Relaxed structures: ZrTiSi2

One point defect at a time was put into ZrTiSi2: Si vacancy (next to 2 Si, 3 Ti and 4 Zr); Zr vacancy. The perfect cell has 32 atoms. Its lattice was held, and the atoms relaxed.

A neutral Si vacancy (next to 2 Si, 3 Ti and 4 Zr) in ZrTiSi2 (Pmc21), 32-atom cell, relaxed in PBE (VASP):
31
Lattice="0 5.182 6.8126 0 -5.182 6.8126 7.4558 -5.182 0" pbc="T T T"
Zr 0.002 -0.628 1.216
Ti 5.584 -3.25 2.212
Si 5.573 -5.814 3.14
Si 1.864 -0.584 3.141
Si 0.011 -2.057 3.708
Si 3.717 -2.057 3.708
Zr 3.703 -4.573 4.584
Zr 7.447 -4.537 4.604
Zr 3.736 0.645 4.604
Ti 5.59 -7.143 5.595
Ti 5.593 -1.961 5.595
Ti 1.864 -1.943 5.621
Si 1.864 -4.605 6.502
Si 5.586 -4.61 6.517
Si 1.864 0.608 6.548
Si 5.598 0.572 6.517
Si 7.453 -8.313 7.102
Si 3.731 -3.131 7.102
Si 7.44 -3.123 7.101
Si 3.744 2.059 7.101
Zr 3.726 -5.81 8.029
Zr 0.024 -0.619 8.038
Zr 3.704 -0.619 8.038
Ti 1.864 -3.267 8.999
Ti 5.6 -3.25 9.025
Ti 1.864 2.03 8.962
Si 5.61 -5.814 9.952
Si 0.084 -2 10.484
Si 3.644 -2 10.484
Zr 0.025 0.609 11.396
Ti 1.864 -1.946 12.451

A neutral Zr vacancy in ZrTiSi2 (Pmc21), 32-atom cell, relaxed in PBE (VASP):
31
Lattice="0 5.182 6.8126 0 -5.182 6.8126 7.4558 -5.182 0" pbc="T T T"
Zr 0 -0.652 1.202
Ti 5.59 -3.224 2.176
Si 5.67 -5.702 3.237
Si 1.786 -0.52 3.237
Si 0 -2.024 3.749
Si 3.7 -2.031 3.677
Zr 3.692 -4.538 4.597
Zr 3.764 0.644 4.597
Ti 5.57 -7.146 5.615
Ti 1.886 -1.964 5.615
Ti 5.576 -1.917 5.612
Si 5.666 -4.577 6.39
Si 1.789 0.605 6.39
Si 1.863 -4.583 6.545
Si 5.592 0.599 6.545
Si 0 2.051 7.048
Si 3.762 -3.155 7.105
Si 0 -3.131 7.108
Si 3.694 2.027 7.105
Zr 3.737 -5.82 8.023
Zr 0 -0.636 8.016
Zr 3.719 -0.638 8.023
Ti 1.866 -3.224 8.989
Ti 5.622 -3.238 9.013
Ti 1.833 1.944 9.013
Si 5.62 -5.809 9.938
Si 1.835 -0.627 9.938
Si 3.756 -2.031 10.49
Si 0 -2.199 10.568
Zr 0 0.62 11.415
Ti 1.88 -1.917 12.425
